Relaxed structures: PtBi2

In PtBi2, one Bi atom in 18 (site 1 of 3) was replaced by In or Sb. All runs used one cell of 27 atoms, in which the atoms and the lattice relaxed.

PtBi2 (P31m), relaxed in PBE (VASP):
{"group": "P31m", "cell": {"a": 6.686, "c": 6.297}, "sites": [["Bi", "1a", 0, 0, 0.3418], ["Bi", "2b", "1/3", "2/3", 0.212], ["Bi", "3c", 0, 0.3921, 0.731], ["Pt", "3c", 0, 0.7391, 0.9998]]}

In substituting for Bi (site 1 of 3) in PtBi2 (P31m), 1 in 18, relaxed in PBE (VASP):
{"group": "R3m", "cell": {"a": 11.572, "c": 18.77}, "sites": [["Bi", "3a", 0, 0, 0.2213], ["Bi", "3a", 0, 0, 0.549], ["Bi", "9b", 0.2024, 0.4048, 0.0907], ["Bi", "9b", 0.2028, 0.4057, 0.756], ["Bi", "9b", 0.2068, 0.4136, 0.4239], ["Bi", "18c", 0.0008, 0.3358, 0.5966], ["In", "3a", 0, 0, 0.8819], ["Pt", "9b", 0.0847, 0.1695, 0.9998], ["Pt", "9b", 0.0869, 0.1738, 0.6644], ["Pt", "9b", 0.0879, 0.1757, 0.3351]]}

In substituting for Bi (site 1 of 3) in PtBi2 (P31m), 1 in 18, relaxed in r2SCAN (VASP):
{"group": "R3m", "cell": {"a": 11.492, "c": 18.735}, "sites": [["Bi", "3a", 0, 0, 0.2245], ["Bi", "3a", 0, 0, 0.5515], ["Bi", "9b", 0.2035, 0.407, 0.0896], ["Bi", "9b", 0.2042, 0.4084, 0.7553], ["Bi", "9b", 0.209, 0.418, 0.4238], ["Bi", "18c", 0.0011, 0.3359, 0.5964], ["In", "3a", 0, 0, 0.8839], ["Pt", "9b", 0.0859, 0.1718, 0.9996], ["Pt", "9b", 0.0884, 0.1767, 0.6643], ["Pt", "9b", 0.0898, 0.1797, 0.3352]]}

Sb substituting for Bi (site 1 of 3) in PtBi2 (P31m), 1 in 18, relaxed in PBE (VASP):
{"group": "R3m", "cell": {"a": 11.589, "c": 18.749}, "sites": [["Bi", "3a", 0, 0, 0.2203], ["Bi", "3a", 0, 0, 0.5521], ["Bi", "9b", 0.2021, 0.4041, 0.0901], ["Bi", "9b", 0.2034, 0.4067, 0.7557], ["Bi", "9b", 0.2041, 0.4082, 0.4247], ["Bi", "18c", 0.0015, 0.3333, 0.2619], ["Pt", "9b", 0.087, 0.1739, 0.9974], ["Pt", "9b", 0.0871, 0.1741, 0.6669], ["Pt", "9b", 0.0875, 0.175, 0.3346], ["Sb", "3a", 0, 0, 0.8901]]}

Sb substituting for Bi (site 1 of 3) in PtBi2 (P31m), 1 in 18, relaxed in r2SCAN (VASP):
{"group": "R3m", "cell": {"a": 11.513, "c": 18.706}, "sites": [["Bi", "3a", 0, 0, 0.2228], ["Bi", "3a", 0, 0, 0.5548], ["Bi", "9b", 0.2035, 0.407, 0.0893], ["Bi", "9b", 0.2045, 0.409, 0.7553], ["Bi", "9b", 0.2053, 0.4106, 0.4239], ["Bi", "18c", 0.0011, 0.3334, 0.2616], ["Pt", "9b", 0.0883, 0.1766, 0.9978], ["Pt", "9b", 0.0886, 0.1773, 0.6668], ["Pt", "9b", 0.0892, 0.1783, 0.3342], ["Sb", "3a", 0, 0, 0.8926]]}
